Relaxed structures: Sc2RuPt

Biaxial strain was applied to Sc2RuPt in the (100) plane. Positive strain is tensile. The atoms and the rest of the lattice relaxed, so that the only stress is the imposed one.

Sc2RuPt (P4/mmm), relaxed in SOGGA (VASP):
{"group": "P4/mmm", "cell": {"a": 3.228, "c": 6.286}, "sites": [["Pt", "1c", 0.5, 0.5, 0], ["Ru", "1d", 0.5, 0.5, 0.5], ["Sc", "2g", 0, 0, 0.2589]]}

Sc2RuPt (P4/mmm), +1% biaxial strain in the (100) plane, relaxed in PBEsol (our DFT code):
{"group": "Pmmm", "cell": {"a": 3.212, "b": 3.266, "c": 6.361}, "sites": [["Pt", "1f", 0.5, 0.5, 0], ["Ru", "1h", 0.5, 0.5, 0.5], ["Sc", "2q", 0, 0, 0.2594]]}

Sc2RuPt (P4/mmm), +1% biaxial strain in the (100) plane, relaxed in SOGGA (VASP):
{"group": "Pmmm", "cell": {"a": 3.206, "b": 3.26, "c": 6.35}, "sites": [["Pt", "1f", 0.5, 0.5, 0], ["Ru", "1h", 0.5, 0.5, 0.5], ["Sc", "2q", 0, 0, 0.2592]]}

Sc2RuPt (P4/mmm), +1% biaxial strain in the (100) plane, relaxed in r2SCAN (VASP):
{"group": "Pmmm", "cell": {"a": 3.245, "b": 3.298, "c": 6.421}, "sites": [["Pt", "1f", 0.5, 0.5, 0], ["Ru", "1h", 0.5, 0.5, 0.5], ["Sc", "2q", 0, 0, 0.2593]]}

Sc2RuPt (P4/mmm), +1% biaxial strain in the (100) plane, relaxed in HSE06 (our DFT code):
{"group": "Pmmm", "cell": {"a": 3.242, "b": 3.293, "c": 6.394}, "sites": [["Pt", "1f", 0.5, 0.5, 0], ["Ru", "1h", 0.5, 0.5, 0.5], ["Sc", "2q", 0, 0, 0.2599]]}

Sc2RuPt (P4/mmm), +2% biaxial strain in the (100) plane, relaxed in PBEsol (our DFT code):
{"group": "Pmmm", "cell": {"a": 3.191, "b": 3.299, "c": 6.424}, "sites": [["Pt", "1f", 0.5, 0.5, 0], ["Ru", "1h", 0.5, 0.5, 0.5], ["Sc", "2q", 0, 0, 0.2596]]}

Sc2RuPt (P4/mmm), +2% biaxial strain in the (100) plane, relaxed in SOGGA (VASP):
{"group": "Pmmm", "cell": {"a": 3.185, "b": 3.292, "c": 6.413}, "sites": [["Pt", "1f", 0.5, 0.5, 0], ["Ru", "1h", 0.5, 0.5, 0.5], ["Sc", "2q", 0, 0, 0.2594]]}

Sc2RuPt (P4/mmm), +2% biaxial strain in the (100) plane, relaxed in r2SCAN (VASP):
{"group": "Pmmm", "cell": {"a": 3.225, "b": 3.331, "c": 6.485}, "sites": [["Pt", "1f", 0.5, 0.5, 0], ["Ru", "1h", 0.5, 0.5, 0.5], ["Sc", "2q", 0, 0, 0.2596]]}

Sc2RuPt (P4/mmm), +2% biaxial strain in the (100) plane, relaxed in HSE06 (our DFT code):
{"group": "Pmmm", "cell": {"a": 3.225, "b": 3.326, "c": 6.457}, "sites": [["Pt", "1f", 0.5, 0.5, 0], ["Ru", "1h", 0.5, 0.5, 0.5], ["Sc", "2q", 0, 0, 0.2602]]}

Sc2RuPt (P4/mmm), +3% biaxial strain in the (100) plane, relaxed in PBEsol (our DFT code):
{"group": "Pmmm", "cell": {"a": 3.172, "b": 3.331, "c": 6.487}, "sites": [["Pt", "1f", 0.5, 0.5, 0], ["Ru", "1h", 0.5, 0.5, 0.5], ["Sc", "2q", 0, 0, 0.2599]]}

Sc2RuPt (P4/mmm), +3% biaxial strain in the (100) plane, relaxed in SOGGA (VASP):
{"group": "Pmmm", "cell": {"a": 3.166, "b": 3.325, "c": 6.476}, "sites": [["Pt", "1f", 0.5, 0.5, 0], ["Ru", "1h", 0.5, 0.5, 0.5], ["Sc", "2q", 0, 0, 0.2596]]}

Sc2RuPt (P4/mmm), +3% biaxial strain in the (100) plane, relaxed in r2SCAN (VASP):
{"group": "Pmmm", "cell": {"a": 3.207, "b": 3.363, "c": 6.549}, "sites": [["Pt", "1f", 0.5, 0.5, 0], ["Ru", "1h", 0.5, 0.5, 0.5], ["Sc", "2q", 0, 0, 0.2598]]}

Sc2RuPt (P4/mmm), +3% biaxial strain in the (100) plane, relaxed in HSE06 (our DFT code):
{"group": "Pmmm", "cell": {"a": 3.21, "b": 3.358, "c": 6.521}, "sites": [["Pt", "1f", 0.5, 0.5, 0], ["Ru", "1h", 0.5, 0.5, 0.5], ["Sc", "2q", 0, 0, 0.2606]]}

Sc2RuPt (P4/mmm), +3% biaxial strain in the (100) plane, other dimensions held, relaxed in PBEsol (our DFT code):
{"group": "Pmmm", "cell": {"a": 3.234, "b": 3.331, "c": 6.487}, "sites": [["Pt", "1f", 0.5, 0.5, 0], ["Ru", "1h", 0.5, 0.5, 0.5], ["Sc", "2q", 0, 0, 0.2598]]}

Sc2RuPt (P4/mmm), +3% biaxial strain in the (100) plane, other dimensions held, relaxed in SOGGA (VASP):
{"group": "Pmmm", "cell": {"a": 3.228, "b": 3.325, "c": 6.476}, "sites": [["Pt", "1f", 0.5, 0.5, 0], ["Ru", "1h", 0.5, 0.5, 0.5], ["Sc", "2q", 0, 0, 0.2596]]}

Sc2RuPt (P4/mmm), +3% biaxial strain in the (100) plane, other dimensions held, relaxed in r2SCAN (VASP):
{"group": "Pmmm", "cell": {"a": 3.266, "b": 3.363, "c": 6.549}, "sites": [["Pt", "1f", 0.5, 0.5, 0], ["Ru", "1h", 0.5, 0.5, 0.5], ["Sc", "2q", 0, 0, 0.2598]]}

Sc2RuPt (P4/mmm), +3% biaxial strain in the (100) plane, other dimensions held, relaxed in HSE06 (our DFT code):
{"group": "Pmmm", "cell": {"a": 3.26, "b": 3.358, "c": 6.521}, "sites": [["Pt", "1f", 0.5, 0.5, 0], ["Ru", "1h", 0.5, 0.5, 0.5], ["Sc", "2q", 0, 0, 0.2606]]}
